Relaxed structures: KBa2Nb3O9

In KBa2Nb3O9, every Nb atom was replaced by Ta or Bi. Each began in the structure of KBa2Nb3O9, and the atoms and the lattice relaxed within its symmetry.

KBa2Nb3O9 (P-3m1), relaxed in WC (SIESTA):
{"group": "P-3m1", "cell": {"a": 5.738, "c": 7.033}, "sites": [["Ba", "2d", "1/3", "2/3", 0.6705], ["K", "1a", 0, 0, 0], ["Nb", "1b", 0, 0, 0.5], ["Nb", "2d", "1/3", "2/3", 0.1639], ["O", "3e", 0, 0.5, 0], ["O", "6i", 0.1679, 0.3358, 0.3358]]}

KBa2Ta3O9 (P-3m1), relaxed in WC (SIESTA):
{"group": "P-3m1", "cell": {"a": 5.728, "c": 7.018}, "sites": [["Ba", "2d", "1/3", "2/3", 0.6706], ["K", "1a", 0, 0, 0], ["O", "3e", 0, 0.5, 0], ["O", "6i", 0.1678, 0.3356, 0.3356], ["Ta", "1b", 0, 0, 0.5], ["Ta", "2d", "1/3", "2/3", 0.1641]]}

KBa2Bi3O9 (P-3m1), relaxed in PBEsol (VASP):
{"group": "P-3m1", "cell": {"a": 6.082, "c": 7.455}, "sites": [["Ba", "2d", "1/3", "2/3", 0.6648], ["Bi", "1b", 0, 0, 0.5], ["Bi", "2d", "1/3", "2/3", 0.1634], ["K", "1a", 0, 0, 0], ["O", "3e", 0, 0.5, 0], ["O", "6i", 0.1714, 0.3428, 0.345]]}

KBa2Bi3O9 (P-3m1), relaxed in WC (SIESTA):
{"group": "P-3m1", "cell": {"a": 6.15, "c": 7.55}, "sites": [["Ba", "2d", "1/3", "2/3", 0.6613], ["Bi", "1b", 0, 0, 0.5], ["Bi", "2d", "1/3", "2/3", 0.1628], ["K", "1a", 0, 0, 0], ["O", "3e", 0, 0.5, 0], ["O", "6i", 0.1733, 0.3466, 0.3487]]}

KBa2Bi3O9 (P-3m1), held on the lattice of KBa2Nb3O9, relaxed in PBEsol (VASP):
{"group": "P-3m1", "cell": {"a": 5.718, "c": 7.008}, "sites": [["Ba", "2d", "1/3", "2/3", 0.6701], ["Bi", "1b", 0, 0, 0.5], ["Bi", "2d", "1/3", "2/3", 0.1641], ["K", "1a", 0, 0, 0], ["O", "3e", 0, 0.5, 0], ["O", "6i", 0.1702, 0.3404, 0.3403]]}

KBa2Bi3O9 (P-3m1), held on the lattice of KBa2Nb3O9, relaxed in WC (SIESTA):
{"group": "P-3m1", "cell": {"a": 5.738, "c": 7.032}, "sites": [["Ba", "2d", "1/3", "2/3", 0.6694], ["Bi", "1b", 0, 0, 0.5], ["Bi", "2d", "1/3", "2/3", 0.1639], ["K", "1a", 0, 0, 0], ["O", "3e", 0, 0.5, 0], ["O", "6i", 0.1709, 0.3418, 0.3417]]}
